Relaxed structures: LaCsSeTe

In LaCsSeTe, a fraction x of the Se atoms was replaced by S. Every composition used one cell of 16 atoms with 4 of these sites, and the atoms and the lattice relaxed.

LaCsSeTe (R3m), relaxed in SG4 (VASP):
{"group": "R3m", "cell": {"a": 4.54, "c": 25.619}, "sites": [["Cs", "3a", 0, 0, 0.9984], ["La", "3a", 0, 0, 0.507], ["Se", "3a", 0, 0, 0.2316], ["Te", "3a", 0, 0, 0.7687]]}

LaCsSeTe (R3m), relaxed in r2SCAN+D4 (our DFT code):
{"group": "R3m", "cell": {"a": 4.6, "c": 25.91}, "sites": [["Cs", "3a", 0, 0, 0.9979], ["La", "3a", 0, 0, 0.5069], ["Se", "3a", 0, 0, 0.2321], ["Te", "3a", 0, 0, 0.7688]]}

La4Cs4Se3STe4 (R3m), relaxed in PBEsol (our DFT code):
{"group": "R3m", "cell": {"a": 9.053, "c": 25.46}, "sites": [["Cs", "3a", 0, 0, 0.5015], ["Cs", "9b", 0.1684, 0.3369, 0.8356], ["La", "3a", 0, 0, 0.9925], ["La", "9b", 0.0045, 0.5023, 0.9921], ["S", "3a", 0, 0, 0.2729], ["Se", "9b", 0.1667, 0.3334, 0.6004], ["Te", "3a", 0, 0, 0.7309], ["Te", "9b", 0.0009, 0.5005, 0.7317]]}

La4Cs4Se3STe4 (R3m), relaxed in r2SCAN (our DFT code):
{"group": "R3m", "cell": {"a": 9.192, "c": 25.926}, "sites": [["Cs", "3a", 0, 0, 0.9984], ["Cs", "9b", 0.004, 0.502, 0.9975], ["La", "3a", 0, 0, 0.5074], ["La", "9b", 0.1688, 0.3377, 0.841], ["S", "3a", 0, 0, 0.227], ["Se", "9b", 0.0002, 0.5001, 0.2327], ["Te", "3a", 0, 0, 0.7695], ["Te", "9b", 0.1671, 0.3342, 0.1023]]}

La4Cs4Se3STe4 (R3m), relaxed in SG4 (VASP):
{"group": "R3m", "cell": {"a": 9.037, "c": 25.545}, "sites": [["Cs", "3a", 0, 0, 0.9986], ["Cs", "9b", 0.0029, 0.5015, 0.9979], ["La", "3a", 0, 0, 0.5075], ["La", "9b", 0.169, 0.338, 0.8413], ["S", "3a", 0, 0, 0.2266], ["Se", "9b", 0.0001, 0.5, 0.2326], ["Te", "3a", 0, 0, 0.7693], ["Te", "9b", 0.1671, 0.3343, 0.1018]]}

La4Cs4Se3STe4 (R3m), relaxed in r2SCAN+D4 (our DFT code):
{"group": "R3m", "cell": {"a": 9.157, "c": 25.834}, "sites": [["Cs", "3a", 0, 0, 0.5016], ["Cs", "9b", 0.1689, 0.3378, 0.8359], ["La", "3a", 0, 0, 0.9925], ["La", "9b", 0.0043, 0.5021, 0.9923], ["S", "3a", 0, 0, 0.2726], ["Se", "9b", 0.1667, 0.3334, 0.6003], ["Te", "3a", 0, 0, 0.7308], ["Te", "9b", 0.0009, 0.5004, 0.7313]]}

La2Cs2SeSTe2 (Pm), relaxed in HSE06 (our DFT code):
{"group": "Pm", "cell": {"a": 7.908, "b": 4.564, "c": 8.993, "beta": 107.06}, "sites": [["Cs", "1a", 0.006, 0, 0.0078], ["Cs", "1b", 0.4986, 0.5, 0.0053], ["La", "1a", 0.487, 0, 0.4746], ["La", "1b", 0.9965, 0.5, 0.4755], ["S", "1b", 0.2717, 0.5, 0.3168], ["Se", "1a", 0.7667, 0, 0.2996], ["Te", "1a", 0.2305, 0, 0.6943], ["Te", "1b", 0.7316, 0.5, 0.6919]]}

La2Cs2SeSTe2 (Pm), relaxed in PBEsol (our DFT code):
{"group": "Pm", "cell": {"a": 7.804, "b": 4.504, "c": 8.85, "beta": 107.1}, "sites": [["Cs", "1a", 0.0071, 0, 0.0088], ["Cs", "1b", 0.4979, 0.5, 0.0059], ["La", "1a", 0.4869, 0, 0.4736], ["La", "1b", 0.996, 0.5, 0.4747], ["S", "1b", 0.2715, 0.5, 0.3154], ["Se", "1a", 0.7661, 0, 0.2984], ["Te", "1a", 0.2309, 0, 0.6955], ["Te", "1b", 0.7321, 0.5, 0.6936]]}

La2Cs2SeSTe2 (Pm), relaxed in r2SCAN (our DFT code):
{"group": "Pm", "cell": {"a": 7.923, "b": 4.574, "c": 9.009, "beta": 107.06}, "sites": [["Cs", "1a", 0.0078, 0, 0.0095], ["Cs", "1b", 0.4977, 0.5, 0.0065], ["La", "1a", 0.4874, 0, 0.4745], ["La", "1b", 0.9961, 0.5, 0.4752], ["S", "1b", 0.2714, 0.5, 0.3155], ["Se", "1a", 0.7664, 0, 0.299], ["Te", "1a", 0.2304, 0, 0.6936], ["Te", "1b", 0.7315, 0.5, 0.692]]}

La2Cs2SeSTe2 (Pm), relaxed in SG4 (VASP):
{"group": "Pm", "cell": {"a": 7.79, "b": 4.496, "c": 8.875, "beta": 107.02}, "sites": [["Cs", "1a", 0.0063, 0, 0.008], ["Cs", "1b", 0.4983, 0.5, 0.0053], ["La", "1a", 0.4867, 0, 0.4735], ["La", "1b", 0.9962, 0.5, 0.4748], ["S", "1b", 0.2719, 0.5, 0.3167], ["Se", "1a", 0.7665, 0, 0.2994], ["Te", "1a", 0.2308, 0, 0.6952], ["Te", "1b", 0.7319, 0.5, 0.6929]]}

La2Cs2SeSTe2 (Pm), relaxed in r2SCAN+D4 (our DFT code):
{"group": "Pm", "cell": {"a": 7.893, "b": 4.556, "c": 8.977, "beta": 107.05}, "sites": [["Cs", "1a", 0.0083, 0, 0.0099], ["Cs", "1b", 0.4973, 0.5, 0.0067], ["La", "1a", 0.4874, 0, 0.4744], ["La", "1b", 0.9959, 0.5, 0.475], ["S", "1b", 0.2712, 0.5, 0.3145], ["Se", "1a", 0.7661, 0, 0.2981], ["Te", "1a", 0.2306, 0, 0.6942], ["Te", "1b", 0.7319, 0.5, 0.693]]}

La4Cs4SeS3Te4 (R3m), relaxed in PBEsol (our DFT code):
{"group": "R3m", "cell": {"a": 8.966, "c": 25.277}, "sites": [["Cs", "3a", 0, 0, 0.9963], ["Cs", "9b", 0.169, 0.338, 0.3307], ["La", "3a", 0, 0, 0.5097], ["La", "9b", 0.0043, 0.5021, 0.5093], ["S", "9b", 0.1668, 0.3335, 0.5627], ["Se", "3a", 0, 0, 0.2348], ["Te", "3a", 0, 0, 0.7681], ["Te", "9b", 0.0009, 0.5004, 0.7686]]}

La4Cs4SeS3Te4 (R3m), relaxed in r2SCAN (our DFT code):
{"group": "R3m", "cell": {"a": 9.103, "c": 25.741}, "sites": [["Cs", "3a", 0, 0, 0.0039], ["Cs", "9b", 0.0051, 0.5025, 0.0028], ["La", "3a", 0, 0, 0.4907], ["La", "9b", 0.1687, 0.3375, 0.8242], ["S", "9b", 0.0003, 0.5002, 0.7707], ["Se", "3a", 0, 0, 0.7653], ["Te", "3a", 0, 0, 0.2313], ["Te", "9b", 0.1671, 0.3341, 0.5642]]}

La4Cs4SeS3Te4 (R3m), relaxed in SG4 (VASP):
{"group": "R3m", "cell": {"a": 8.948, "c": 25.357}, "sites": [["Cs", "3a", 0, 0, 0.9966], ["Cs", "9b", 0.1688, 0.3375, 0.3309], ["La", "3a", 0, 0, 0.5097], ["La", "9b", 0.0044, 0.5022, 0.5093], ["S", "9b", 0.1668, 0.3336, 0.5623], ["Se", "3a", 0, 0, 0.2345], ["Te", "3a", 0, 0, 0.7681], ["Te", "9b", 0.0009, 0.5004, 0.7688]]}

La4Cs4SeS3Te4 (R3m), relaxed in r2SCAN+D4 (our DFT code):
{"group": "R3m", "cell": {"a": 9.069, "c": 25.648}, "sites": [["Cs", "3a", 0, 0, 0.9959], ["Cs", "9b", 0.1694, 0.3388, 0.3304], ["La", "3a", 0, 0, 0.5093], ["La", "9b", 0.004, 0.502, 0.5091], ["S", "9b", 0.1668, 0.3336, 0.5629], ["Se", "3a", 0, 0, 0.235], ["Te", "3a", 0, 0, 0.7685], ["Te", "9b", 0.0008, 0.5004, 0.7688]]}

LaCsSTe (R3m), relaxed in HSE06 (our DFT code):
{"group": "R3m", "cell": {"a": 4.519, "c": 25.582}, "sites": [["Cs", "3a", 0, 0, 0.9969], ["La", "3a", 0, 0, 0.5099], ["S", "3a", 0, 0, 0.23], ["Te", "3a", 0, 0, 0.7689]]}

LaCsSTe (R3m), relaxed in PBEsol (our DFT code):
{"group": "R3m", "cell": {"a": 4.461, "c": 25.17}, "sites": [["Cs", "3a", 0, 0, 0.9966], ["La", "3a", 0, 0, 0.5102], ["S", "3a", 0, 0, 0.2304], ["Te", "3a", 0, 0, 0.7684]]}

LaCsSTe (R3m), relaxed in SG4 (VASP):
{"group": "R3m", "cell": {"a": 4.452, "c": 25.249}, "sites": [["Cs", "3a", 0, 0, 0.9969], ["La", "3a", 0, 0, 0.5102], ["S", "3a", 0, 0, 0.2301], ["Te", "3a", 0, 0, 0.7685]]}

LaCsSTe (R3m), relaxed in r2SCAN+D4 (our DFT code):
{"group": "R3m", "cell": {"a": 4.512, "c": 25.542}, "sites": [["Cs", "3a", 0, 0, 0.9963], ["La", "3a", 0, 0, 0.51], ["S", "3a", 0, 0, 0.2307], ["Te", "3a", 0, 0, 0.7687]]}
